Relaxed structures: MgZn2O3

Biaxial strain was applied to MgZn2O3 in the (001) plane. Positive strain is tensile. The atoms and the rest of the lattice relaxed, so that the only stress is the imposed one.

MgZn2O3 (Imm2), -1.6% biaxial strain in the (001) plane, relaxed in PBEsol (Quantum ESPRESSO):
{"group": "Imm2", "cell": {"a": 3.184, "b": 9.514, "c": 4.638}, "sites": [["Mg", "2a", 0, 0, 0.997], ["O", "2b", 0, 0.5, 0.2524], ["O", "4d", 0, 0.1658, 0.2494], ["Zn", "4d", 0, 0.3336, 0.0008]]}

MgZn2O3 (Imm2), -0.8% biaxial strain in the (001) plane, relaxed in PBEsol (Quantum ESPRESSO):
{"group": "Imm2", "cell": {"a": 3.21, "b": 9.592, "c": 4.584}, "sites": [["Mg", "2a", 0, 0, 0.0031], ["O", "2b", 0, 0.5, 0.7477], ["O", "4d", 0, 0.1658, 0.7505], ["Zn", "4d", 0, 0.3335, 0.9991]]}

MgZn2O3 (Imm2), +0.8% biaxial strain in the (001) plane, relaxed in PBEsol (Quantum ESPRESSO):
{"group": "Imm2", "cell": {"a": 3.262, "b": 9.746, "c": 4.471}, "sites": [["Mg", "2a", 0, 0, 0.9967], ["O", "2b", 0, 0.5, 0.252], ["O", "4d", 0, 0.1659, 0.2497], ["Zn", "4d", 0, 0.3332, 0.0009]]}

MgZn2O3 (Imm2), +1.6% biaxial strain in the (001) plane, relaxed in PBEsol (Quantum ESPRESSO):
{"group": "Imm2", "cell": {"a": 3.288, "b": 9.824, "c": 4.406}, "sites": [["Mg", "2a", 0, 0, 0.0034], ["O", "2b", 0, 0.5, 0.7482], ["O", "4d", 0, 0.1659, 0.7503], ["Zn", "4d", 0, 0.333, 0.999]]}

MgZn2O3 (Imm2), +1.6% biaxial strain in the (001) plane, other dimensions held, relaxed in PBEsol (Quantum ESPRESSO):
{"group": "Imm2", "cell": {"a": 3.288, "b": 9.824, "c": 4.532}, "sites": [["Mg", "2a", 0, 0, 0.0033], ["O", "2b", 0, 0.5, 0.7486], ["O", "4d", 0, 0.1661, 0.7501], ["Zn", "4d", 0, 0.3332, 0.999]]}
